Relaxed structures: GaAs

The amount of Sb in GaAs was varied, by putting it in place of one Ga atom in cells of 54, 32 and 16 atoms. In each cell the atoms and the lattice relaxed.

GaAs (F-43m), relaxed in LAK (VASP):
{"group": "F-43m", "cell": {"a": 5.757}, "sites": [["As", "4c", 0.25, 0.25, 0.25], ["Ga", "4a", 0, 0, 0]]}

Sb substituting for Ga in GaAs (F-43m), 3.7% Sb, relaxed in r2SCAN (our DFT code) (doubtful: the k-mesh, or the interpolation on it, may be too coarse):
{"group": "F-43m", "cell": {"a": 17.116}, "sites": [["As", "4d", 0.25, 0.25, 0.75], ["As", "16e", 0.0833, 0.0833, 0.4167], ["As", "16e", 0.0914, 0.0914, 0.0914], ["As", "24g", 0.0836, 0.25, 0.25], ["As", "48h", 0.0833, 0.0833, 0.7498], ["Ga", "16e", 0.1664, 0.1664, 0.3336], ["Ga", "16e", 0.1667, 0.1667, 0.6667], ["Ga", "24f", 0, 0, 0.3336], ["Ga", "48h", 0.0009, 0.1686, 0.8314], ["Sb", "4a", 0, 0, 0]]}

Sb substituting for Ga in GaAs (F-43m), 3.7% Sb, relaxed in PBEsol (our DFT code) (doubtful: the k-mesh, or the interpolation on it, may be too coarse):
{"group": "F-43m", "cell": {"a": 17.094}, "sites": [["As", "4d", 0.25, 0.25, 0.75], ["As", "16e", 0.0834, 0.0834, 0.4166], ["As", "16e", 0.0906, 0.0906, 0.0906], ["As", "24g", 0.0841, 0.25, 0.25], ["As", "48h", 0.0832, 0.0832, 0.7495], ["Ga", "16e", 0.1664, 0.1664, 0.3336], ["Ga", "16e", 0.1667, 0.1667, 0.6667], ["Ga", "24f", 0, 0, 0.3338], ["Ga", "48h", 0.0015, 0.1688, 0.8312], ["Sb", "4a", 0, 0, 0]]}

Sb substituting for Ga in GaAs (F-43m), 3.7% Sb, relaxed in LDA (CP2K) (doubtful: the k-mesh, or the interpolation on it, may be too coarse):
{"group": "F-43m", "cell": {"a": 16.981}, "sites": [["As", "4d", 0.25, 0.25, 0.75], ["As", "16e", "1/12", "1/12", "5/12"], ["As", "16e", 0.0908, 0.0908, 0.0908], ["As", "24g", 0.084, 0.25, 0.25], ["As", "48h", 0.0833, 0.0833, 0.7495], ["Ga", "16e", 0.1664, 0.1664, 0.3336], ["Ga", "16e", 0.1668, 0.1668, 0.6668], ["Ga", "24f", 0, 0, 0.3338], ["Ga", "48h", 0.0015, 0.1688, 0.8312], ["Sb", "4a", 0, 0, 0]]}

Sb substituting for Ga in GaAs (F-43m), 6.25% Sb, relaxed in r2SCAN (our DFT code):
{"group": "I-43m", "cell": {"a": 11.45}, "sites": [["As", "8c", 0.1388, 0.1388, 0.1388], ["As", "24g", 0.1232, 0.1232, 0.6252], ["Ga", "6b", 0, 0, 0.5], ["Ga", "24g", 0.0004, 0.2538, 0.7462], ["Sb", "2a", 0, 0, 0]]}

Sb substituting for Ga in GaAs (F-43m), 6.25% Sb, relaxed in PBEsol (our DFT code):
{"group": "I-43m", "cell": {"a": 11.43}, "sites": [["As", "8c", 0.1384, 0.1384, 0.1384], ["As", "24g", 0.1235, 0.1235, 0.625], ["Ga", "6b", 0, 0, 0.5], ["Ga", "24g", 0.0009, 0.2537, 0.7463], ["Sb", "2a", 0, 0, 0]]}

Sb substituting for Ga in GaAs (F-43m), 6.25% Sb, relaxed in LDA (CP2K):
{"group": "I-43m", "cell": {"a": 11.355}, "sites": [["As", "8c", 0.1386, 0.1386, 0.1386], ["As", "24g", 0.1236, 0.1236, 0.6249], ["Ga", "6b", 0, 0, 0.5], ["Ga", "24g", 0.0011, 0.2537, 0.7463], ["Sb", "2a", 0, 0, 0]]}

Sb substituting for Ga in GaAs (F-43m), 12.5% Sb, spin-polarized, relaxed in r2SCAN (our DFT code):
{"group": "F-43m", "cell": {"a": 11.569}, "sites": [["As", "16e", 0.1245, 0.1245, 0.6245], ["As", "16e", 0.135, 0.135, 0.135], ["Ga", "4b", 0, 0, 0.5], ["Ga", "24g", 0.0025, 0.25, 0.75], ["Sb", "4a", 0, 0, 0]]}

Sb substituting for Ga in GaAs (F-43m), 12.5% Sb, spin-polarized, relaxed in PBEsol (our DFT code):
{"group": "F-43m", "cell": {"a": 11.542}, "sites": [["As", "16e", 0.1243, 0.1243, 0.6243], ["As", "16e", 0.1352, 0.1352, 0.1352], ["Ga", "4b", 0, 0, 0.5], ["Ga", "24g", 0.0034, 0.25, 0.75], ["Sb", "4a", 0, 0, 0]]}

Sb substituting for Ga in GaAs (F-43m), 12.5% Sb, spin-polarized, relaxed in LAK (VASP):
{"group": "F-43m", "cell": {"a": 11.776}, "sites": [["As", "16e", 0.1245, 0.1245, 0.6245], ["As", "16e", 0.1345, 0.1345, 0.1345], ["Ga", "4b", 0, 0, 0.5], ["Ga", "24g", 0.0023, 0.25, 0.75], ["Sb", "4a", 0, 0, 0]]}

Sb substituting for Ga in GaAs (F-43m), 12.5% Sb, spin-polarized, relaxed in LDA (CP2K):
{"group": "F-43m", "cell": {"a": 11.464}, "sites": [["As", "16e", 0.1243, 0.1243, 0.6243], ["As", "16e", 0.1353, 0.1353, 0.1353], ["Ga", "4b", 0, 0, 0.5], ["Ga", "24g", 0.0033, 0.25, 0.75], ["Sb", "4a", 0, 0, 0]]}
